Trigonal OsSb6O12 from first principles

This crystal was derived from RuBi6O12 (R-3) by replacing Ru by Os, then replacing Bi by Sb.

How was it computed?
VASP relaxed the cell in r2SCAN+D3(BJ), with PBE PAW potentials (O, Sb, Os), a 520 eV cutoff, Gaussian smearing of 0.1 eV. A copy was also relaxed with optPBE-vdW (VASP).

Computing times, on virtual CPUs of a shared AMD EPYC server
Method | k-points | One run
r2SCAN+D3(BJ) (VASP) | 5×5×5 | 3.5 min on 6 CPUs
optPBE-vdW (VASP) | 5×5×5 | 3 min on 6 CPUs
r2SCAN+rVV10 (VASP) | 5×5×5 | 5.7 min on 4 CPUs
HSE06+D3(BJ) (VASP) | 3×3×3 | 21 min on 16 CPUs
One run is the wall time to compute the 19-atom cell from scratch, at fixed geometry with those k-points, plus any analysis of its bands, orbitals and charges, which differs between methods.

optPBE-vdW is a nonlocal van der Waals functional whose exchange was fitted to molecular dimers. The density of states is a broadened average over interpolated bands, and can be 20% or more from the value at the Fermi level itself.

Where are the atoms?
The crystal is trigonal (R-3). Its primitive cell in POSCAR format:
OsSb6O12
1.0
5.1869 2.9947 3.0342
-5.1869 2.9947 3.0342
0 -5.9893 3.0342
O Os Sb
12 1 6
Direct
0.5855 0.8094 0.482
0.4145 0.1906 0.518
0.8094 0.482 0.5855
0.1906 0.518 0.4145
0.482 0.5855 0.8094
0.518 0.4145 0.1906
0.0644 0.2923 0.992
0.9356 0.7077 0.008
0.2923 0.992 0.0644
0.7077 0.008 0.9356
0.992 0.0644 0.2923
0.008 0.9356 0.7077
0 0 0
0.2796 0.5551 0.1549
0.7204 0.4449 0.8451
0.5551 0.1549 0.2796
0.4449 0.8451 0.7204
0.1549 0.2796 0.5551
0.8451 0.7204 0.4449

What does the calculation predict?
Method | Formation energy (eV/atom) | Volume per atom (Å³) | Density of states within 0.4 eV of E_F (states/eV per atom)
r2SCAN+D3(BJ) | −1.328 | 14.88 | 0.32
optPBE-vdW | n/a | 15.57 | 0.34

It has no band gap in r2SCAN+D3(BJ), and the states at the Fermi level are mainly Os d and O p.